Relaxed structures: Ge4NF4Cl

In a sheet of Ge4NF4Cl, every F atom was replaced by H or Br. Each began in the structure of Ge4NF4Cl, and the atoms and the in-plane lattice relaxed within its symmetry.

A sheet of Ge4NF4Cl, relaxed in PBEsol:
10
Lattice="4.8683 0 0 0 8.1184 0 0 0 16.3895" pbc="T T F"
Cl 0.516 4.059 6.187
Ge 0.227 0 7.97
F 3.601 2.644 8.217
F 3.601 5.475 8.217
Ge 0.175 4.059 8.338
F 1.189 1.442 9.102
F 1.189 6.676 9.102
N 3.637 0 9.154
Ge 3.041 1.63 9.845
Ge 3.041 6.489 9.845

A sheet of Ge4NH4Cl, unstable to distortion according to a learned potential, relaxed in PBEsol:
10
Lattice="4.7416 0 0 0 6.7965 0 0 0 16.4292" pbc="T T F"
Cl 3.041 3.398 5.97
Ge 4.633 3.398 7.505
Ge 0.545 0 8.446
H 3.779 2.274 8.588
H 3.779 4.522 8.588
H 1.605 1.185 9.239
H 1.605 5.612 9.239
N 3.988 0 9.799
Ge 3.101 1.623 10.091
Ge 3.101 5.173 10.091

A sheet of Ge4NBr4Cl, relaxed in PBEsol:
10
Lattice="5.9047 0 0 0 9.0751 0 0 0 17.5007" pbc="T T F"
Cl 1.219 4.538 7.254
Br 4.301 2.632 8.265
Br 4.301 6.444 8.265
Ge 5.851 0 9.012
Ge 0.035 4.538 9.103
N 4.348 0 10.188
Br 1.253 1.843 10.542
Br 1.253 7.232 10.542
Ge 3.934 1.735 10.717
Ge 3.934 7.34 10.717
